Tetragonal Ti5Nb3 from first principles

This crystal was built from Ta5Nb3 (P4/mmm) by replacing Ta by Ti.

The DFT code relaxed the cell in r2SCAN, with the DFT code's soft PAW datasets, plane waves to 500 eV, Gaussian smearing of 0.1 eV. That geometry also served for the hybrid HSE06. A copy was also relaxed with PBEsol and the machine-learned potential PET-OMAD-S.

Computing times, on virtual CPUs of a shared Intel Xeon server
Method | k-points | One run
r2SCAN | 12×12×3 | 79 s on 1 CPU
PBEsol | 12×12×3 | 50 s on 1 CPU
r2SCAN+D3(BJ)-ATM | 12×12×3 | 70 s on 1 CPU
HSE06 | 10×10×3 | 1.7 min on 6 CPUs
PET-OMAD-S | n/a | under 1 s on 1 CPU
PBEsol+DMFT (w2dynamics) | 10×10×4 | not given
One run is the wall time to compute the 8-atom cell from scratch, at fixed geometry with those k-points, plus any analysis of its bands, orbitals and charges, which differs between methods. DMFT's k-points and times are for primitive cells, which can have fewer atoms, and one run covers its bands and all the iterations of its loop.

A machine-learned potential finds that this structure, once disturbed, distorts and gains at least 5 meV per atom. HSE06 tends to make a metal's bands too wide and its moments too large, so a GGA is often nearer to measurement. The density of states is a broadened average over interpolated bands, and can be 20% or more from the value at the Fermi level itself.

data_Ti5Nb3
_symmetry_space_group_name_H-M 'P4/mmm'
_symmetry_Int_Tables_number 123
_cell_length_a 3.441
_cell_length_b 3.441
_cell_length_c 11.767
_cell_angle_alpha 90
_cell_angle_beta 90
_cell_angle_gamma 90
loop_
_atom_site_label
_atom_site_fract_x
_atom_site_fract_y
_atom_site_fract_z
Nb1 0 0 0.5
Nb2 0.5 0.5 0.1265
Ti1 0 0 0
Ti2 0 0 0.2454
Ti3 0.5 0.5 0.3778

Formation energy (eV/atom): r2SCAN gives 0.083, PBEsol gives 0.063, PET-OMAD-S gives 0.056
Volume per atom (Å³): r2SCAN gives 17.41, PBEsol gives 16.82, PET-OMAD-S gives 16.77
Bulk modulus (GPa): PBEsol gives 134, PET-OMAD-S gives 114
Density of states at E_F (states/eV per atom): r2SCAN gives 1.69, HSE06 gives 1.27, PBEsol gives 1.76
Shear modulus (GPa): PBEsol gives 22, PET-OMAD-S gives 14
Debye temperature from elasticity (K): PBEsol gives 245, PET-OMAD-S gives 196

It has no band gap in r2SCAN, and the states at the Fermi level are mainly Ti d and Nb d. It has none in HSE06 either. Dynamical mean-field theory (PBEsol+DMFT in w2dynamics; U = 3 eV and J = 0.48 eV on Nb d; U = 3.7 eV and J = 0.57 eV on Ti d) describes the paramagnet at 600 K. Such results depend on U and J. The paramagnet is a Fermi liquid. It has a mass enhancement of 1.2 and no large unscreened d moment.

At 0 K, PBEsol finds no imaginary vibration at the zone centre. In r2SCAN it is unstable against its elements.